Computed properties of BaYFeNiO5 (P4mm)

This crystal was derived from BaYCuNiO5 (P4mm) by replacing Cu by Fe.

How was it computed?
VASP relaxed the cell in r2SCAN, with PBE PAW potentials (O, Fe, Ni, Y_sv, Ba_sv_GW), a 520 eV cutoff, Gaussian smearing of 0.1 eV. A copy was also relaxed with the machine-learned potential PET-OMat-S.

Computing times, on virtual CPUs of a shared Intel Xeon server
Method | k-points | One run
r2SCAN (VASP) | 8×8×4 | not given
N12-SX (VASP) | 4×4×2 | not given
HSE06 (VASP) | 8×8×4 | not given
PET-OMat-S | n/a | under 1 s on 1 CPU
PBEsol+DMFT (w2dynamics) | 10×10×6 | 13 min on 8 CPUs
One run is the wall time to compute the 9-atom cell from scratch, at fixed geometry with those k-points, plus any analysis of its bands, orbitals and charges, which differs between methods. HSE06 (VASP) takes its exact exchange from every second k-point along each axis. DMFT's k-points and times are for primitive cells, which can have fewer atoms, and one run covers its bands and all the iterations of its loop.

r2SCAN tends to overstate a metal's moments. r2SCAN often misses the gap of magnetic compounds like this one. Optical values are for the mean permittivity over polarisations, from direct transitions, broadened by 0.1 eV or more, and lack excitons, local fields and phonons. They have a k-mesh of their own (14×14×8), which can leave them a few per cent off. Free electrons have Gaussian fillings of 0.2 eV here, and an assumed damping of 0.1 eV. In tests on known metals, the reflectance of orange or red light was typically 5 points off, but up to 30 in coloured ones such as copper and gold. Where d or f shells are partly filled, semilocal DFT can put their empty levels several eV too low, or make an insulator a metal, and the spectrum is then far off. In tests on known crystals, the index and extinction at 193 nm were typically 0.1 off, and at times 0.6. The spins were started parallel, and another order may lie lower.

Where are the atoms?
The crystal is tetragonal (P4mm). Its primitive cell in extended XYZ format, in Å:
9
Lattice="3.897 0 0 0 3.897 0 0 0 7.5136" pbc="T T T"
O 1.948 1.948 7.466
O 1.948 0 2.32
O 0 1.948 2.32
O 1.948 0 5.141
O 0 1.948 5.141
Ni 1.948 1.948 1.966
Fe 1.948 1.948 5.597
Y 0 0 3.708
Ba 0 0 0.142

What is known of its stability?
At 0 K, PET-OMat-S finds it unstable, with imaginary vibration in a supercell of 36 atoms (down to 89i cm⁻¹).

What does the calculation predict?
Property | Method and value
Formation energy (eV/atom) | r2SCAN gives −2.491
Spin moment per atom (μB) | r2SCAN gives 0.74
Volume per atom (Å³) | r2SCAN gives 12.68, PET-OMat-S gives 13.19
Reflectance at 589 nm (%) | r2SCAN gives 18.3
Refractive index at 589 nm | r2SCAN gives 2.37
Extinction coefficient at 193 nm | r2SCAN gives 0.75
Bulk modulus (GPa) | PET-OMat-S gives 129

It has no band gap in r2SCAN, and the states at the Fermi level are mainly Fe d, Ni d and O p. Dynamical mean-field theory (PBEsol+DMFT in w2dynamics; U = 7.2 eV and J = 0.82 eV on Fe d; U = 8.9 eV and J = 0.93 eV on Ni d; a static U of 8 eV on O p) describes the paramagnet at 600 K. Such results depend on U and J, and a gap is typically 0.6 eV off. The paramagnet is an insulator, whose states are 42% Ni and Fe d just below the gap and 65% just above. It has a gap of about 2.1 eV and unscreened d moments of up to 4.7 μB.